Relaxed structures: Nb3Ni

One point defect at a time was put into Nb3Ni: Ni vacancy; Nb-on-Ni antisite; Nb vacancy. The perfect cell has 32 atoms. Its lattice was held, and the atoms relaxed.

A neutral Ni vacancy in Nb3Ni (Pm-3n), 32-atom cell, relaxed in r2SCAN:
{"group": "Im-3", "cell": {"a": 10.14}, "sites": [["Nb", "24g", 0, 0.1257, 0.2501], ["Nb", "24g", 0, 0.3749, 0.2526], ["Ni", "6b", 0, 0, 0.5], ["Ni", "8c", 0.25, 0.25, 0.25]]}

A neutral Ni vacancy in Nb3Ni (Pm-3n), 32-atom cell, relaxed in PBEsol:
{"group": "Im-3", "cell": {"a": 10.064}, "sites": [["Nb", "24g", 0, 0.1257, 0.25], ["Nb", "24g", 0, 0.3748, 0.2525], ["Ni", "6b", 0, 0, 0.5], ["Ni", "8c", 0.25, 0.25, 0.25]]}

A neutral Nb-on-Ni antisite in Nb3Ni (Pm-3n), 32-atom cell, relaxed in r2SCAN:
{"group": "Im-3", "cell": {"a": 10.14}, "sites": [["Nb", "2a", 0, 0, 0], ["Nb", "24g", 0, 0.1262, 0.2548], ["Nb", "24g", 0, 0.376, 0.2512], ["Ni", "6b", 0, 0, 0.5], ["Ni", "8c", 0.25, 0.25, 0.25]]}

A neutral Nb-on-Ni antisite in Nb3Ni (Pm-3n), 32-atom cell, relaxed in PBEsol:
{"group": "Im-3", "cell": {"a": 10.064}, "sites": [["Nb", "2a", 0, 0, 0], ["Nb", "24g", 0, 0.126, 0.255], ["Nb", "24g", 0, 0.3759, 0.2509], ["Ni", "6b", 0, 0, 0.5], ["Ni", "8c", 0.25, 0.25, 0.25]]}

A neutral Nb vacancy in Nb3Ni (Pm-3n), 32-atom cell, relaxed in r2SCAN:
{"group": "I-4m2", "cell": {"a": 10.14, "c": 10.14}, "sites": [["Nb", "2a", 0, 0, 0], ["Nb", "2b", 0, 0, 0.5], ["Nb", "2c", 0, 0.5, 0.25], ["Nb", "4e", 0, 0, 0.2492], ["Nb", "4f", 0, 0.5, 0.5148], ["Nb", "16j", 0.1244, 0.2522, 0.6275], ["Nb", "16j", 0.1254, 0.2551, 0.1243], ["Ni", "8i", 0, 0.2407, 0.8768], ["Ni", "8i", 0, 0.2466, 0.3746]]}

A neutral Nb vacancy in Nb3Ni (Pm-3n), 32-atom cell, relaxed in PBEsol:
{"group": "I-4m2", "cell": {"a": 10.064, "c": 10.064}, "sites": [["Nb", "2a", 0, 0, 0], ["Nb", "2b", 0, 0, 0.5], ["Nb", "2d", 0, 0.5, 0.75], ["Nb", "4e", 0, 0, 0.2507], ["Nb", "4f", 0, 0.5, 0.0166], ["Nb", "16j", 0.1246, 0.2524, 0.1274], ["Nb", "16j", 0.1252, 0.2551, 0.6245], ["Ni", "8i", 0, 0.2413, 0.3768], ["Ni", "8i", 0, 0.2467, 0.8752]]}
